Relaxed structures: EuOI

In EuOI, every Eu atom was replaced by Y, Nd or Sm. Each began in the structure of EuOI, and the atoms and the lattice relaxed within its symmetry.

EuOI (P4/nmm), spin-polarized, relaxed in rev-vdW-DF2 (VASP):
{"group": "P4/nmm", "origin": 2, "cell": {"a": 4.003, "c": 9.152}, "sites": [["Eu", "2c", 0.25, 0.25, 0.8757], ["I", "2c", 0.25, 0.25, 0.3336], ["O", "2a", 0.25, 0.75, 0]]}

EuOI (P4/nmm), spin-polarized, relaxed in r2SCAN+D3(BJ) (VASP):
{"group": "P4/nmm", "origin": 2, "cell": {"a": 3.985, "c": 9.293}, "sites": [["Eu", "2c", 0.25, 0.25, 0.8765], ["I", "2c", 0.25, 0.25, 0.3309], ["O", "2a", 0.25, 0.75, 0]]}

YOI (P4/nmm), relaxed in rev-vdW-DF2 (VASP):
{"group": "P4/nmm", "origin": 2, "cell": {"a": 3.922, "c": 9.176}, "sites": [["I", "2c", 0.25, 0.25, 0.3252], ["O", "2a", 0.25, 0.75, 0], ["Y", "2c", 0.25, 0.25, 0.8811]]}

NdOI (P4/nmm), spin-polarized, relaxed in rev-vdW-DF2 (VASP):
{"group": "P4/nmm", "origin": 2, "cell": {"a": 4.046, "c": 9.025}, "sites": [["I", "2c", 0.25, 0.25, 0.3308], ["Nd", "2c", 0.25, 0.25, 0.8735], ["O", "2a", 0.25, 0.75, 0]]}
